Relaxed structures: BiI3

Sheets with different numbers of (0001) layers were taken from layered BiI3, stacked as in the bulk. Each sheet stands free in vacuum, and its atoms and in-plane lattice relaxed.

A sheet of BiI3 (P-31m), 1 layer, relaxed in PBE+D3(BJ) (GPAW):
8
Lattice="7.5411 0 0 -3.7706 6.5308 0 0 0 16.6097" pbc="T T F"
I 5.007 0 6.481
I 1.267 2.194 6.481
I -2.504 4.337 6.481
Bi 3.771 2.177 8.305
Bi 0 4.354 8.305
I 2.534 0 10.129
I -1.267 2.194 10.129
I 2.504 4.337 10.129

A sheet of BiI3 (P-31m), 2 layers, relaxed in PBE+D3(BJ) (GPAW):
16
Lattice="7.5264 0 0 -3.7632 6.5181 0 0 0 23.5356" pbc="T T F"
I 4.989 0 6.466
I 1.269 2.198 6.466
I -2.494 4.32 6.466
Bi 3.763 2.173 8.299
Bi 0 4.345 8.299
I 2.483 0 10.099
I -1.242 2.151 10.099
I 2.522 4.367 10.099
I 5.043 0 13.437
I 1.242 2.151 13.437
I -2.522 4.367 13.437
Bi 3.763 2.173 15.236
Bi 0 4.345 15.236
I 2.538 0 17.07
I -1.269 2.198 17.07
I 2.494 4.32 17.07
